Crystal record: Sn4HgSe5 (C2/m)

The starting structure is a calculated one from the Alexandria database (agm006089454).

The geometry is from r2SCAN (VASP, 450 eV cutoff) under symmetry constraints. Values from PBEsol (VASP) and the machine-learned potential MACE-MPA-0 follow a separate relaxation.

Computing times, on virtual CPUs of a shared Intel Xeon server
Method | k-points | One run
r2SCAN (VASP) | 7×7×7 | not given
r2SCAN (GPAW) | 7×7×7 | 26 min on 8 CPUs
PBEsol (VASP) | 7×7×7 | not given
MS-B86bl (VASP) | 7×7×7 | not given
HSE06 (VASP) | 4×4×4 | not given
MACE-MPA-0 | n/a | under 1 s on 1 CPU
One run is the wall time to compute the 10-atom cell from scratch, at fixed geometry with those k-points, plus any analysis of its bands, orbitals and charges, which differs between methods.

A machine-learned potential finds that this structure, once disturbed, distorts and gains at least 7 meV per atom. The density of states is a broadened average over interpolated bands, and can be 20% or more from the value at the Fermi level itself.

The crystal is monoclinic (C2/m). Its primitive cell in extended XYZ format, in Å:
10
Lattice="0 -4.2088 0 -6.9736 2.1044 0.0044 -2.205 2.1044 -9.0749" pbc="T T T"
Se -4.589 2.104 -4.535
Se -7.706 0 -6.269
Se -1.473 0 -2.801
Se -3.997 0 -8.276
Se -5.181 0 -0.794
Sn -3.255 -2.104 -1.774
Sn -5.923 2.104 -7.296
Sn -6.484 0 -3.641
Sn -2.694 0 -5.429
Hg 0 0 0

Property | Method and value
Formation energy (eV/atom) | r2SCAN gives −0.348, PBEsol gives −0.372, MACE-MPA-0 gives −0.375
Volume per atom (Å³) | r2SCAN gives 26.64, PBEsol gives 25.65, MACE-MPA-0 gives 26.88
Bulk modulus (GPa) | MACE-MPA-0 gives 47
Density of states within 0.4 eV of E_F (states/eV per atom) | r2SCAN gives 0.20, PBEsol gives 0.27

It has no band gap in r2SCAN.

At 0 K, MACE-MPA-0 finds no imaginary vibration in a supercell of 80 atoms.